Relaxed structures: Si3C2Sn

Biaxial strain was applied to Si3C2Sn in the (0001) plane. Positive strain is tensile. Indices refer to the conventional cell of the ordered crystal (P3m1). The atoms and the rest of the lattice relaxed, so that the only stress is the imposed one.

Si3C2Sn (P3m1), relaxed in r2SCAN (our DFT code):
{"group": "P3m1", "cell": {"a": 3.474, "c": 17.52}, "sites": [["C", "1a", 0, 0, 0.3196], ["C", "1a", 0, 0, 0.8755], ["C", "1c", "2/3", "1/3", 0.1486], ["C", "1c", "2/3", "1/3", 0.4597], ["Si", "1a", 0, 0, 0.4914], ["Si", "1a", 0, 0, 0.626], ["Si", "1a", 0, 0, 0.9824], ["Si", "1c", "2/3", "1/3", 0.0413], ["Si", "1c", "2/3", "1/3", 0.3514], ["Si", "1c", "2/3", "1/3", 0.6815], ["Sn", "1a", 0, 0, 0.1934], ["Sn", "1c", "2/3", "1/3", 0.8292]]}

Si3C2Sn (P3m1), relaxed in PBEsol (our DFT code):
{"group": "P3m1", "cell": {"a": 3.458, "c": 17.51}, "sites": [["C", "1a", 0, 0, 0.3202], ["C", "1a", 0, 0, 0.8755], ["C", "1c", "2/3", "1/3", 0.1494], ["C", "1c", "2/3", "1/3", 0.4596], ["Si", "1a", 0, 0, 0.4899], ["Si", "1a", 0, 0, 0.6245], ["Si", "1a", 0, 0, 0.9824], ["Si", "1c", "2/3", "1/3", 0.0421], ["Si", "1c", "2/3", "1/3", 0.3511], ["Si", "1c", "2/3", "1/3", 0.6819], ["Sn", "1a", 0, 0, 0.1942], ["Sn", "1c", "2/3", "1/3", 0.8292]]}

Si3C2Sn (P3m1), relaxed in BEEF-vdW (VASP):
{"group": "P3m1", "cell": {"a": 3.5, "c": 17.614}, "sites": [["C", "1a", 0, 0, 0.3203], ["C", "1a", 0, 0, 0.8759], ["C", "1c", "2/3", "1/3", 0.1479], ["C", "1c", "2/3", "1/3", 0.4601], ["Si", "1a", 0, 0, 0.4916], ["Si", "1a", 0, 0, 0.626], ["Si", "1a", 0, 0, 0.9828], ["Si", "1c", "2/3", "1/3", 0.0407], ["Si", "1c", "2/3", "1/3", 0.3519], ["Si", "1c", "2/3", "1/3", 0.6806], ["Sn", "1a", 0, 0, 0.1933], ["Sn", "1c", "2/3", "1/3", 0.8291]]}

Si3C2Sn (P3m1), relaxed in r2SCAN+D3(BJ)-ATM+SOC (our DFT code):
{"group": "P3m1", "cell": {"a": 3.463, "c": 17.478}, "sites": [["C", "1a", 0, 0, 0.3196], ["C", "1a", 0, 0, 0.8754], ["C", "1c", "2/3", "1/3", 0.1487], ["C", "1c", "2/3", "1/3", 0.4598], ["Si", "1a", 0, 0, 0.4914], ["Si", "1a", 0, 0, 0.6259], ["Si", "1a", 0, 0, 0.9823], ["Si", "1c", "2/3", "1/3", 0.0414], ["Si", "1c", "2/3", "1/3", 0.3514], ["Si", "1c", "2/3", "1/3", 0.6816], ["Sn", "1a", 0, 0, 0.1935], ["Sn", "1c", "2/3", "1/3", 0.8291]]}

Si3C2Sn (P3m1), relaxed in HSE06 (our DFT code):
{"group": "P3m1", "cell": {"a": 3.466, "c": 17.467}, "sites": [["C", "1a", 0, 0, 0.3193], ["C", "1a", 0, 0, 0.8754], ["C", "1c", "2/3", "1/3", 0.1492], ["C", "1c", "2/3", "1/3", 0.4595], ["Si", "1a", 0, 0, 0.4909], ["Si", "1a", 0, 0, 0.6258], ["Si", "1a", 0, 0, 0.9828], ["Si", "1c", "2/3", "1/3", 0.0413], ["Si", "1c", "2/3", "1/3", 0.351], ["Si", "1c", "2/3", "1/3", 0.6818], ["Sn", "1a", 0, 0, 0.1931], ["Sn", "1c", "2/3", "1/3", 0.8299]]}

Si3C2Sn (P3m1), -0.75% biaxial strain in the (0001) plane, relaxed in r2SCAN (our DFT code):
{"group": "P3m1", "cell": {"a": 3.448, "c": 17.563}, "sites": [["C", "1a", 0, 0, 0.3195], ["C", "1a", 0, 0, 0.8758], ["C", "1c", "2/3", "1/3", 0.1485], ["C", "1c", "2/3", "1/3", 0.4595], ["Si", "1a", 0, 0, 0.4913], ["Si", "1a", 0, 0, 0.6255], ["Si", "1a", 0, 0, 0.9823], ["Si", "1c", "2/3", "1/3", 0.0416], ["Si", "1c", "2/3", "1/3", 0.3514], ["Si", "1c", "2/3", "1/3", 0.6818], ["Sn", "1a", 0, 0, 0.1936], ["Sn", "1c", "2/3", "1/3", 0.8291]]}

Si3C2Sn (P3m1), -0.75% biaxial strain in the (0001) plane, relaxed in PBEsol (our DFT code):
{"group": "P3m1", "cell": {"a": 3.432, "c": 17.559}, "sites": [["C", "1a", 0, 0, 0.3201], ["C", "1a", 0, 0, 0.8758], ["C", "1c", "2/3", "1/3", 0.1492], ["C", "1c", "2/3", "1/3", 0.4593], ["Si", "1a", 0, 0, 0.4898], ["Si", "1a", 0, 0, 0.624], ["Si", "1a", 0, 0, 0.9822], ["Si", "1c", "2/3", "1/3", 0.0425], ["Si", "1c", "2/3", "1/3", 0.3511], ["Si", "1c", "2/3", "1/3", 0.6823], ["Sn", "1a", 0, 0, 0.1945], ["Sn", "1c", "2/3", "1/3", 0.8291]]}

Si3C2Sn (P3m1), -0.75% biaxial strain in the (0001) plane, relaxed in BEEF-vdW (VASP):
{"group": "P3m1", "cell": {"a": 3.474, "c": 17.653}, "sites": [["C", "1a", 0, 0, 0.3202], ["C", "1a", 0, 0, 0.8762], ["C", "1c", "2/3", "1/3", 0.1478], ["C", "1c", "2/3", "1/3", 0.4599], ["Si", "1a", 0, 0, 0.4916], ["Si", "1a", 0, 0, 0.6255], ["Si", "1a", 0, 0, 0.9825], ["Si", "1c", "2/3", "1/3", 0.041], ["Si", "1c", "2/3", "1/3", 0.3519], ["Si", "1c", "2/3", "1/3", 0.6809], ["Sn", "1a", 0, 0, 0.1935], ["Sn", "1c", "2/3", "1/3", 0.8289]]}

Si3C2Sn (P3m1), -0.75% biaxial strain in the (0001) plane, relaxed in r2SCAN+D3(BJ)-ATM+SOC (our DFT code):
{"group": "P3m1", "cell": {"a": 3.437, "c": 17.521}, "sites": [["C", "1a", 0, 0, 0.3196], ["C", "1a", 0, 0, 0.8757], ["C", "1c", "2/3", "1/3", 0.1486], ["C", "1c", "2/3", "1/3", 0.4596], ["Si", "1a", 0, 0, 0.4913], ["Si", "1a", 0, 0, 0.6254], ["Si", "1a", 0, 0, 0.9822], ["Si", "1c", "2/3", "1/3", 0.0417], ["Si", "1c", "2/3", "1/3", 0.3514], ["Si", "1c", "2/3", "1/3", 0.6819], ["Sn", "1a", 0, 0, 0.1937], ["Sn", "1c", "2/3", "1/3", 0.8289]]}

Si3C2Sn (P3m1), -0.75% biaxial strain in the (0001) plane, relaxed in HSE06 (our DFT code):
{"group": "P3m1", "cell": {"a": 3.441, "c": 17.51}, "sites": [["C", "1a", 0, 0, 0.3193], ["C", "1a", 0, 0, 0.8756], ["C", "1c", "2/3", "1/3", 0.1491], ["C", "1c", "2/3", "1/3", 0.4594], ["Si", "1a", 0, 0, 0.4908], ["Si", "1a", 0, 0, 0.6254], ["Si", "1a", 0, 0, 0.9824], ["Si", "1c", "2/3", "1/3", 0.0418], ["Si", "1c", "2/3", "1/3", 0.3511], ["Si", "1c", "2/3", "1/3", 0.682], ["Sn", "1a", 0, 0, 0.1935], ["Sn", "1c", "2/3", "1/3", 0.8295]]}

Si3C2Sn (P3m1), +0.75% biaxial strain in the (0001) plane, relaxed in r2SCAN (our DFT code):
{"group": "P3m1", "cell": {"a": 3.5, "c": 17.48}, "sites": [["C", "1a", 0, 0, 0.3196], ["C", "1a", 0, 0, 0.8752], ["C", "1c", "2/3", "1/3", 0.1487], ["C", "1c", "2/3", "1/3", 0.4599], ["Si", "1a", 0, 0, 0.4914], ["Si", "1a", 0, 0, 0.6264], ["Si", "1a", 0, 0, 0.9826], ["Si", "1c", "2/3", "1/3", 0.041], ["Si", "1c", "2/3", "1/3", 0.3514], ["Si", "1c", "2/3", "1/3", 0.6812], ["Sn", "1a", 0, 0, 0.1931], ["Sn", "1c", "2/3", "1/3", 0.8295]]}

Si3C2Sn (P3m1), +0.75% biaxial strain in the (0001) plane, relaxed in PBEsol (our DFT code):
{"group": "P3m1", "cell": {"a": 3.484, "c": 17.462}, "sites": [["C", "1a", 0, 0, 0.3202], ["C", "1a", 0, 0, 0.8752], ["C", "1c", "2/3", "1/3", 0.1495], ["C", "1c", "2/3", "1/3", 0.4598], ["Si", "1a", 0, 0, 0.49], ["Si", "1a", 0, 0, 0.6251], ["Si", "1a", 0, 0, 0.9826], ["Si", "1c", "2/3", "1/3", 0.0418], ["Si", "1c", "2/3", "1/3", 0.3511], ["Si", "1c", "2/3", "1/3", 0.6815], ["Sn", "1a", 0, 0, 0.1939], ["Sn", "1c", "2/3", "1/3", 0.8294]]}

Si3C2Sn (P3m1), +0.75% biaxial strain in the (0001) plane, relaxed in BEEF-vdW (VASP):
{"group": "P3m1", "cell": {"a": 3.526, "c": 17.575}, "sites": [["C", "1a", 0, 0, 0.3203], ["C", "1a", 0, 0, 0.8757], ["C", "1c", "2/3", "1/3", 0.148], ["C", "1c", "2/3", "1/3", 0.4602], ["Si", "1a", 0, 0, 0.4917], ["Si", "1a", 0, 0, 0.6264], ["Si", "1a", 0, 0, 0.983], ["Si", "1c", "2/3", "1/3", 0.0404], ["Si", "1c", "2/3", "1/3", 0.3518], ["Si", "1c", "2/3", "1/3", 0.6803], ["Sn", "1a", 0, 0, 0.193], ["Sn", "1c", "2/3", "1/3", 0.8293]]}

Si3C2Sn (P3m1), +0.75% biaxial strain in the (0001) plane, relaxed in r2SCAN+D3(BJ)-ATM+SOC (our DFT code):
{"group": "P3m1", "cell": {"a": 3.489, "c": 17.437}, "sites": [["C", "1a", 0, 0, 0.3196], ["C", "1a", 0, 0, 0.8751], ["C", "1c", "2/3", "1/3", 0.1488], ["C", "1c", "2/3", "1/3", 0.46], ["Si", "1a", 0, 0, 0.4914], ["Si", "1a", 0, 0, 0.6263], ["Si", "1a", 0, 0, 0.9825], ["Si", "1c", "2/3", "1/3", 0.041], ["Si", "1c", "2/3", "1/3", 0.3514], ["Si", "1c", "2/3", "1/3", 0.6813], ["Sn", "1a", 0, 0, 0.1931], ["Sn", "1c", "2/3", "1/3", 0.8293]]}

Si3C2Sn (P3m1), +0.75% biaxial strain in the (0001) plane, relaxed in HSE06 (our DFT code):
{"group": "P3m1", "cell": {"a": 3.493, "c": 17.425}, "sites": [["C", "1a", 0, 0, 0.3192], ["C", "1a", 0, 0, 0.8751], ["C", "1c", "2/3", "1/3", 0.1493], ["C", "1c", "2/3", "1/3", 0.4597], ["Si", "1a", 0, 0, 0.491], ["Si", "1a", 0, 0, 0.6264], ["Si", "1a", 0, 0, 0.9831], ["Si", "1c", "2/3", "1/3", 0.0409], ["Si", "1c", "2/3", "1/3", 0.3509], ["Si", "1c", "2/3", "1/3", 0.6816], ["Sn", "1a", 0, 0, 0.1926], ["Sn", "1c", "2/3", "1/3", 0.8302]]}

Si3C2Sn (P3m1), +1.5% biaxial strain in the (0001) plane, relaxed in r2SCAN (our DFT code):
{"group": "P3m1", "cell": {"a": 3.526, "c": 17.441}, "sites": [["C", "1a", 0, 0, 0.3196], ["C", "1a", 0, 0, 0.875], ["C", "1c", "2/3", "1/3", 0.1488], ["C", "1c", "2/3", "1/3", 0.46], ["Si", "1a", 0, 0, 0.4915], ["Si", "1a", 0, 0, 0.6269], ["Si", "1a", 0, 0, 0.9829], ["Si", "1c", "2/3", "1/3", 0.0407], ["Si", "1c", "2/3", "1/3", 0.3514], ["Si", "1c", "2/3", "1/3", 0.6809], ["Sn", "1a", 0, 0, 0.1928], ["Sn", "1c", "2/3", "1/3", 0.8297]]}

Si3C2Sn (P3m1), +1.5% biaxial strain in the (0001) plane, relaxed in PBEsol (our DFT code):
{"group": "P3m1", "cell": {"a": 3.51, "c": 17.415}, "sites": [["C", "1a", 0, 0, 0.3203], ["C", "1a", 0, 0, 0.8748], ["C", "1c", "2/3", "1/3", 0.1496], ["C", "1c", "2/3", "1/3", 0.46], ["Si", "1a", 0, 0, 0.4902], ["Si", "1a", 0, 0, 0.6257], ["Si", "1a", 0, 0, 0.9827], ["Si", "1c", "2/3", "1/3", 0.0414], ["Si", "1c", "2/3", "1/3", 0.3512], ["Si", "1c", "2/3", "1/3", 0.681], ["Sn", "1a", 0, 0, 0.1936], ["Sn", "1c", "2/3", "1/3", 0.8294]]}

Si3C2Sn (P3m1), +1.5% biaxial strain in the (0001) plane, relaxed in BEEF-vdW (VASP):
{"group": "P3m1", "cell": {"a": 3.553, "c": 17.538}, "sites": [["C", "1a", 0, 0, 0.3203], ["C", "1a", 0, 0, 0.8754], ["C", "1c", "2/3", "1/3", 0.1481], ["C", "1c", "2/3", "1/3", 0.4604], ["Si", "1a", 0, 0, 0.4918], ["Si", "1a", 0, 0, 0.6269], ["Si", "1a", 0, 0, 0.9832], ["Si", "1c", "2/3", "1/3", 0.04], ["Si", "1c", "2/3", "1/3", 0.3518], ["Si", "1c", "2/3", "1/3", 0.68], ["Sn", "1a", 0, 0, 0.1926], ["Sn", "1c", "2/3", "1/3", 0.8295]]}

Si3C2Sn (P3m1), +1.5% biaxial strain in the (0001) plane, relaxed in r2SCAN+D3(BJ)-ATM+SOC (our DFT code):
{"group": "P3m1", "cell": {"a": 3.515, "c": 17.398}, "sites": [["C", "1a", 0, 0, 0.3196], ["C", "1a", 0, 0, 0.8749], ["C", "1c", "2/3", "1/3", 0.1489], ["C", "1c", "2/3", "1/3", 0.4601], ["Si", "1a", 0, 0, 0.4915], ["Si", "1a", 0, 0, 0.6268], ["Si", "1a", 0, 0, 0.9827], ["Si", "1c", "2/3", "1/3", 0.0407], ["Si", "1c", "2/3", "1/3", 0.3514], ["Si", "1c", "2/3", "1/3", 0.681], ["Sn", "1a", 0, 0, 0.1928], ["Sn", "1c", "2/3", "1/3", 0.8295]]}

Si3C2Sn (P3m1), +1.5% biaxial strain in the (0001) plane, relaxed in HSE06 (our DFT code):
{"group": "P3m1", "cell": {"a": 3.519, "c": 17.384}, "sites": [["C", "1a", 0, 0, 0.3192], ["C", "1a", 0, 0, 0.8748], ["C", "1c", "2/3", "1/3", 0.1494], ["C", "1c", "2/3", "1/3", 0.4598], ["Si", "1a", 0, 0, 0.4912], ["Si", "1a", 0, 0, 0.6268], ["Si", "1a", 0, 0, 0.9833], ["Si", "1c", "2/3", "1/3", 0.0405], ["Si", "1c", "2/3", "1/3", 0.3509], ["Si", "1c", "2/3", "1/3", 0.6813], ["Sn", "1a", 0, 0, 0.1922], ["Sn", "1c", "2/3", "1/3", 0.8305]]}

Si3C2Sn (P3m1), +1.5% biaxial strain in the (0001) plane, other dimensions held, relaxed in r2SCAN (our DFT code):
{"group": "P3m1", "cell": {"a": 3.526, "c": 17.52}, "sites": [["C", "1a", 0, 0, 0.3194], ["C", "1a", 0, 0, 0.8753], ["C", "1c", "2/3", "1/3", 0.1486], ["C", "1c", "2/3", "1/3", 0.4598], ["Si", "1a", 0, 0, 0.4915], ["Si", "1a", 0, 0, 0.6268], ["Si", "1a", 0, 0, 0.9829], ["Si", "1c", "2/3", "1/3", 0.0407], ["Si", "1c", "2/3", "1/3", 0.3513], ["Si", "1c", "2/3", "1/3", 0.681], ["Sn", "1a", 0, 0, 0.1927], ["Sn", "1c", "2/3", "1/3", 0.8298]]}

Si3C2Sn (P3m1), +1.5% biaxial strain in the (0001) plane, other dimensions held, relaxed in PBEsol (our DFT code):
{"group": "P3m1", "cell": {"a": 3.51, "c": 17.509}, "sites": [["C", "1a", 0, 0, 0.32], ["C", "1a", 0, 0, 0.8752], ["C", "1c", "2/3", "1/3", 0.1494], ["C", "1c", "2/3", "1/3", 0.4597], ["Si", "1a", 0, 0, 0.4902], ["Si", "1a", 0, 0, 0.6256], ["Si", "1a", 0, 0, 0.9828], ["Si", "1c", "2/3", "1/3", 0.0415], ["Si", "1c", "2/3", "1/3", 0.3511], ["Si", "1c", "2/3", "1/3", 0.6812], ["Sn", "1a", 0, 0, 0.1936], ["Sn", "1c", "2/3", "1/3", 0.8296]]}

Si3C2Sn (P3m1), +1.5% biaxial strain in the (0001) plane, other dimensions held, relaxed in BEEF-vdW (VASP):
{"group": "P3m1", "cell": {"a": 3.553, "c": 17.613}, "sites": [["C", "1a", 0, 0, 0.3201], ["C", "1a", 0, 0, 0.8757], ["C", "1c", "2/3", "1/3", 0.1479], ["C", "1c", "2/3", "1/3", 0.4602], ["Si", "1a", 0, 0, 0.4918], ["Si", "1a", 0, 0, 0.6268], ["Si", "1a", 0, 0, 0.9832], ["Si", "1c", "2/3", "1/3", 0.0401], ["Si", "1c", "2/3", "1/3", 0.3518], ["Si", "1c", "2/3", "1/3", 0.6801], ["Sn", "1a", 0, 0, 0.1926], ["Sn", "1c", "2/3", "1/3", 0.8297]]}

Si3C2Sn (P3m1), +1.5% biaxial strain in the (0001) plane, other dimensions held, relaxed in r2SCAN+D3(BJ)-ATM+SOC (our DFT code):
{"group": "P3m1", "cell": {"a": 3.515, "c": 17.479}, "sites": [["C", "1a", 0, 0, 0.3194], ["C", "1a", 0, 0, 0.8752], ["C", "1c", "2/3", "1/3", 0.1487], ["C", "1c", "2/3", "1/3", 0.4599], ["Si", "1a", 0, 0, 0.4916], ["Si", "1a", 0, 0, 0.6268], ["Si", "1a", 0, 0, 0.9828], ["Si", "1c", "2/3", "1/3", 0.0408], ["Si", "1c", "2/3", "1/3", 0.3513], ["Si", "1c", "2/3", "1/3", 0.6811], ["Sn", "1a", 0, 0, 0.1928], ["Sn", "1c", "2/3", "1/3", 0.8297]]}

Si3C2Sn (P3m1), +1.5% biaxial strain in the (0001) plane, other dimensions held, relaxed in HSE06 (our DFT code):
{"group": "P3m1", "cell": {"a": 3.519, "c": 17.456}, "sites": [["C", "1a", 0, 0, 0.3191], ["C", "1a", 0, 0, 0.8751], ["C", "1c", "2/3", "1/3", 0.1492], ["C", "1c", "2/3", "1/3", 0.4596], ["Si", "1a", 0, 0, 0.4912], ["Si", "1a", 0, 0, 0.6268], ["Si", "1a", 0, 0, 0.9833], ["Si", "1c", "2/3", "1/3", 0.0406], ["Si", "1c", "2/3", "1/3", 0.3509], ["Si", "1c", "2/3", "1/3", 0.6814], ["Sn", "1a", 0, 0, 0.1922], ["Sn", "1c", "2/3", "1/3", 0.8306]]}
